Relaxed structures: RuCoCuAl3

A uniaxial stress strained RuCoCuAl3 along [100]. Positive strain is tensile. Indices refer to the conventional cell of the ordered crystal (Amm2). The atoms and the rest of the lattice relaxed, so that the only stress is the imposed one.

RuCoCuAl3 (Amm2), -2.4% uniaxial strain along [100], spin-polarized, relaxed in PBE (GPAW):
{"group": "Amm2", "cell": {"a": 2.934, "b": 4.17, "c": 12.585}, "sites": [["Al", "2a", 0, 0, 0.0094], ["Al", "2a", 0, 0, 0.3286], ["Al", "2a", 0, 0, 0.6621], ["Co", "2b", 0.5, 0, 0.1714], ["Cu", "2b", 0.5, 0, 0.8336], ["Ru", "2b", 0.5, 0, 0.4949]]}

RuCoCuAl3 (Amm2), -1.2% uniaxial strain along [100], spin-polarized, relaxed in PBE (GPAW):
{"group": "Amm2", "cell": {"a": 2.97, "b": 4.153, "c": 12.53}, "sites": [["Al", "2a", 0, 0, 0.0091], ["Al", "2a", 0, 0, 0.3288], ["Al", "2a", 0, 0, 0.6624], ["Co", "2b", 0.5, 0, 0.1715], ["Cu", "2b", 0.5, 0, 0.8331], ["Ru", "2b", 0.5, 0, 0.4951]]}

RuCoCuAl3 (Amm2), +1.2% uniaxial strain along [100], spin-polarized, relaxed in PBE (GPAW):
{"group": "Amm2", "cell": {"a": 3.042, "b": 4.117, "c": 12.422}, "sites": [["Al", "2a", 0, 0, 0.0088], ["Al", "2a", 0, 0, 0.329], ["Al", "2a", 0, 0, 0.6629], ["Co", "2b", 0.5, 0, 0.1718], ["Cu", "2b", 0.5, 0, 0.8322], ["Ru", "2b", 0.5, 0, 0.4954]]}

RuCoCuAl3 (Amm2), +2.4% uniaxial strain along [100], spin-polarized, relaxed in PBE (GPAW):
{"group": "Amm2", "cell": {"a": 3.079, "b": 4.1, "c": 12.369}, "sites": [["Al", "2a", 0, 0, 0.0086], ["Al", "2a", 0, 0, 0.329], ["Al", "2a", 0, 0, 0.6632], ["Co", "2b", 0.5, 0, 0.1719], ["Cu", "2b", 0.5, 0, 0.8318], ["Ru", "2b", 0.5, 0, 0.4954]]}

RuCoCuAl3 (Amm2), +2.4% uniaxial strain along [100], other dimensions held, spin-polarized, relaxed in PBE (GPAW):
{"group": "Amm2", "cell": {"a": 3.079, "b": 4.135, "c": 12.476}, "sites": [["Al", "2a", 0, 0, 0.0089], ["Al", "2a", 0, 0, 0.3292], ["Al", "2a", 0, 0, 0.6626], ["Co", "2b", 0.5, 0, 0.172], ["Cu", "2b", 0.5, 0, 0.832], ["Ru", "2b", 0.5, 0, 0.4953]]}
